Computed properties of La2NiPdZn (Imm2)

This crystal was derived from La2Ni2Zn (Immm) by replacing 50% of the Ni by Pd in an ordered pattern.

How was it computed?
Our DFT code relaxed the cell in r2SCAN, with our DFT code's soft PAW datasets, plane waves to 500 eV, Gaussian smearing of 0.1 eV. A copy was also relaxed with the hybrid HSE06 (our DFT code), PBEsol (our DFT code) and the machine-learned potential MACE-MPA-0.

Computing times, on virtual CPUs of a shared AMD EPYC server
Method | k-points | One run
r2SCAN (our DFT code) | 8×8×11 | 2.6 min on 1 CPU
r2SCAN (VASP) | 8×8×11 | not given
PBEsol (our DFT code) | 8×8×11 | 99 s on 1 CPU
OFR2 (VASP) | 8×8×11 | not given
r2SCAN+rVV10 (our DFT code) | 8×8×11 | 2.9 min on 2 CPUs
HSE12s (our DFT code) | 7×7×9 | 1.8 min on 6 CPUs
HSE06 (our DFT code) | 7×7×9 | 94 s on 6 CPUs
MACE-MPA-0 | n/a | under 1 s on 1 CPU
PBEsol+DMFT (w2dynamics) | 8×8×8 | not given
One run is the wall time to compute the 5-atom cell from scratch, at fixed geometry with those k-points, plus any analysis of its bands, orbitals and charges, which differs between methods. DMFT's k-points and times are for primitive cells, which can have fewer atoms, and one run covers its bands and all the iterations of its loop.

The properties listed below are for a state with no moment on Ni. HSE06 tends to make a metal's bands too wide and its moments too large, so a GGA is often nearer to measurement. The density of states is a broadened average over interpolated bands, and can be 20% or more from the value at the Fermi level itself.

What does the calculation predict?
Property | r2SCAN | HSE06 | PBEsol | MACE-MPA-0
Formation energy (eV/atom) | −0.521 | −0.583 | −0.505 | −0.551
Volume per atom (Å³) | 21.68 | 21.95 | 20.85 | 22.08
Bulk modulus (GPa) | n/a | n/a | n/a | 65
Density of states at E_F (states/eV per atom) | 0.75 | 0.53 | 0.79 | n/a
Highest phonon at Γ (cm⁻¹) | n/a | 158 | 182 | 146

It has no band gap in r2SCAN. It has none in HSE12s or HSE06 either. Dynamical mean-field theory (PBEsol+DMFT in w2dynamics; U = 8.5 eV and J = 0.93 eV on Ni d; U = 5.1 eV and J = 0.7 eV on Pd d; no 4f states) describes the paramagnet at 600 K. Such results depend on U and J. The paramagnet is a Fermi liquid. It has a mass enhancement of 1.1 and no large unscreened d moment.

What is known of its stability?
At 0 K, PBEsol finds no imaginary vibration at the zone centre.

Where are the atoms?
data_La2NiPdZn
_symmetry_space_group_name_H-M 'Imm2'
_symmetry_Int_Tables_number 44
_cell_length_a 4.494
_cell_length_b 8.579
_cell_length_c 5.624
_cell_angle_alpha 90
_cell_angle_beta 90
_cell_angle_gamma 90
loop_
_atom_site_label
_atom_site_fract_x
_atom_site_fract_y
_atom_site_fract_z
Pd1 0 0 0.7378
Ni1 0 0 0.2457
Zn1 0.5 0 0.0149
La1 0 0.3018 0.0008